Cubic MgNiSc4O8 from first principles

MgNiSc4O8 was built from MgNiCr4O8 (I-4m2; itself made from NiCr2O4 by substitution) by replacing Cr by Sc.

The geometry is from PBEsol (VASP, 520 eV cutoff) under symmetry constraints. Values from the machine-learned potential PET-OMat-S follow a separate relaxation.

Computing times, on virtual CPUs of a shared server
Method | k-points | One run
PBEsol (VASP) | 8×8×8 | 2.1 min on 6 CPUs
PET-OMat-S | n/a | under 1 s on 1 CPU
One run is the wall time to compute the 14-atom cell from scratch, at fixed geometry with those k-points, plus any analysis of its bands, orbitals and charges, which differs between methods.

The density of states is a broadened average over interpolated bands, and can be 20% or more from the value at the Fermi level itself. The orbitals' densities at the program's own Fermi level add up to more than the PBEsol density of states. Two such values in three are over 10% too low, and some by half. PBEsol often misses the gap of magnetic compounds like this one. The spins were started parallel, and another order may lie lower.

The crystal is cubic, F-43m (No. 216), with a = 8.700 Å. Its sites are O 16e (0.117, 0.117, 0.383), 16e (0.134, 0.134, 0.866); Mg 4a (0, 0, 0); Sc 16e (0.126, 0.126, 0.626); Ni 4c (1/4, 1/4, 1/4).

Formation energy (eV/atom): PBEsol gives −3.008
Spin moment per atom (μB): PBEsol gives 0.14
Volume per atom (Å³): PBEsol gives 11.76, PET-OMat-S gives 12.24
Bulk modulus (GPa): PET-OMat-S gives 143
Density of states within 0.4 eV of E_F (states/eV per atom): PBEsol gives 0.25

It has no band gap in PBEsol, and the states at the Fermi level are mainly Ni d.

At 0 K, PET-OMat-S finds no imaginary vibration at the zone centre.